Ru7Ir (I4/mmm)

This crystal was derived from Fe7Ir (I4/mmm) by replacing Fe by Ru.

VASP relaxed the cell in PBEsol, with PBE PAW potentials (Ru_pv, Ir), a 450 eV cutoff, Gaussian smearing of 0.1 eV. That geometry also served for the hybrid HSE06 (VASP). A copy was also relaxed with the machine-learned potential SevenNet-0.

Computing times, on virtual CPUs of a shared Intel Xeon server
Method | k-points | One run
PBEsol (VASP) | 9×9×9 | not given
r2SCAN (GPAW) | 9×9×9 | 15 min on 8 CPUs
MS0 (VASP) | 9×9×9 | not given
HSE06 (VASP) | 8×8×8 | not given
SevenNet-0 | n/a | under 1 s on 1 CPU
PBEsol+DMFT (w2dynamics) | 10×10×10 | not given
One run is the wall time to compute the 8-atom cell from scratch, at fixed geometry with those k-points, plus any analysis of its bands, orbitals and charges, which differs between methods. HSE06 (VASP) takes its exact exchange from every second k-point along each axis. DMFT's k-points and times are for primitive cells, which can have fewer atoms, and one run covers its bands and all the iterations of its loop.

The cell's proportions changed by 41% as it relaxed. HSE06 tends to make a metal's bands too wide and its moments too large, so a GGA is often nearer to measurement. The density of states is a broadened average over interpolated bands, and can be 20% or more from the value at the Fermi level itself.

Method | Formation energy (eV/atom) | Volume per atom (Å³) | Density of states at E_F (states/eV per atom)
PBEsol | 0.067 | 13.45 | 0.98
HSE06 | n/a | n/a | 0.68
SevenNet-0 | 0.008 | 14.13 | n/a

It has no band gap in PBEsol, and the states at the Fermi level are mainly Ru d. It has none in HSE06 either. Dynamical mean-field theory (PBEsol+DMFT in w2dynamics; U = 4.7 eV and J = 0.62 eV on Ru d) describes the paramagnet at 600 K. Such results depend on U and J. The paramagnet is a Fermi liquid. It has a mass enhancement of 1.2 and no large unscreened d moment.

At 0 K, SevenNet-0 finds it unstable, with imaginary vibration at the zone centre (down to 130i cm⁻¹). In PBEsol it is unstable against its elements.

{"space_group": "I4/mmm (No. 139)", "abc_angstrom": [3.775, 3.775, 15.106], "angles": [90, 90, 90], "sites": [["Ru", "2a", 0, 0, 0], ["Ru", "4e", 0, 0, 0.2502], ["Ru", "8g", 0, 0.5, 0.1255], ["Ir", "2b", 0, 0, 0.5]]}